Crystal record: NaLiTi2O4 (C2/m)

The starting structure is that of LiCoO2 (R-3m), with half of the Li replaced by Na and Co replaced by Ti in one ordered arrangement.

Structure relaxed by PBEsol in the program VASP. Relaxed separately: the machine-learned potential MACE-MPA-0.

Computing times, on virtual CPUs of a shared server
Method | k-points | One run
PBEsol (VASP) | 14×14×8 | 4 min on 6 CPUs
MACE-MPA-0 | n/a | under 1 s on 1 CPU
One run is the wall time to compute the 8-atom cell from scratch, at fixed geometry with those k-points, plus any analysis of its bands, orbitals and charges, which differs between methods.

The density of states is a broadened average over interpolated bands, and can be 20% or more from the value at the Fermi level itself.

data_NaLiTi2O4
_symmetry_space_group_name_H-M 'C2/m'
_symmetry_Int_Tables_number 12
_cell_length_a 10.602
_cell_length_b 2.921
_cell_length_c 5.074
_cell_angle_alpha 90
_cell_angle_beta 98.7
_cell_angle_gamma 90
loop_
_atom_site_label
_atom_site_fract_x
_atom_site_fract_y
_atom_site_fract_z
Li1 0 0 0
O1 0.3645 0 0.1119
O2 0.1426 0 0.3754
Na1 0 0.5 0.5
Ti1 0.7513 0 0.2455

Formation energy (eV/atom): PBEsol gives −2.625, MACE-MPA-0 gives −2.648
Volume per atom (Å³): PBEsol gives 9.71, MACE-MPA-0 gives 10.29
Bulk modulus (GPa): MACE-MPA-0 gives 132
Density of states at E_F (states/eV per atom): PBEsol gives 0.44

It has no band gap in PBEsol, and the states at the Fermi level are mainly Ti d.

At 0 K, MACE-MPA-0 finds it unstable, with imaginary vibration in a supercell of 64 atoms (down to 38i cm⁻¹).